Relaxed structures: CdSnO2

In CdSnO2 at 2 GPa, every Cd atom was replaced by Mg, Cu or Zn. Each began in the structure of CdSnO2, and the atoms and the lattice relaxed at 2 GPa within its symmetry.

CdSnO2 (P4mm), at 2 GPa, relaxed in LDA (GPAW):
{"group": "P4mm", "cell": {"a": 3.806, "c": 4.171}, "sites": [["Cd", "1b", 0.5, 0.5, 0.7466], ["O", "2c", 0, 0.5, 0.0066], ["Sn", "1a", 0, 0, 0.2402]]}

MgSnO2 (P4mm), at 2 GPa, relaxed in rev-vdW-DF2 (VASP):
{"group": "P4mm", "cell": {"a": 3.845, "c": 4.416}, "sites": [["Mg", "1b", 0.5, 0.5, 0.848], ["O", "2c", 0, 0.5, 0.9682], ["Sn", "1a", 0, 0, 0.2155]]}

MgSnO2 (P4mm), at 2 GPa, relaxed in LDA (GPAW):
{"group": "P4mm", "cell": {"a": 3.759, "c": 4.351}, "sites": [["Mg", "1b", 0.5, 0.5, 0.8379], ["O", "2c", 0, 0.5, 0.9732], ["Sn", "1a", 0, 0, 0.2156]]}

CuSnO2 (P4mm), at 2 GPa, relaxed in r2SCAN+D3(BJ) (VASP):
{"group": "P4mm", "cell": {"a": 3.804, "c": 3.989}, "sites": [["Cu", "1b", 0.5, 0.5, 0.8614], ["O", "2c", 0, 0.5, 0.95], ["Sn", "1a", 0, 0, 0.2385]]}

CuSnO2 (P4mm), at 2 GPa, relaxed in rev-vdW-DF2 (VASP):
{"group": "P4mm", "cell": {"a": 3.848, "c": 3.901}, "sites": [["Cu", "1b", 0.5, 0.5, 0.8589], ["O", "2c", 0, 0.5, 0.9458], ["Sn", "1a", 0, 0, 0.2495]]}

CuSnO2 (P4mm), at 2 GPa, relaxed in LDA (GPAW):
{"group": "P4mm", "cell": {"a": 3.785, "c": 3.755}, "sites": [["Cu", "1b", 0.5, 0.5, 0.8568], ["O", "2c", 0, 0.5, 0.9466], ["Sn", "1a", 0, 0, 0.25]]}

ZnSnO2 (P4mm), at 2 GPa, relaxed in r2SCAN+D3(BJ) (VASP):
{"group": "P4mm", "cell": {"a": 3.808, "c": 4.302}, "sites": [["O", "2c", 0, 0.5, 0.9713], ["Sn", "1a", 0, 0, 0.2241], ["Zn", "1b", 0.5, 0.5, 0.8334]]}
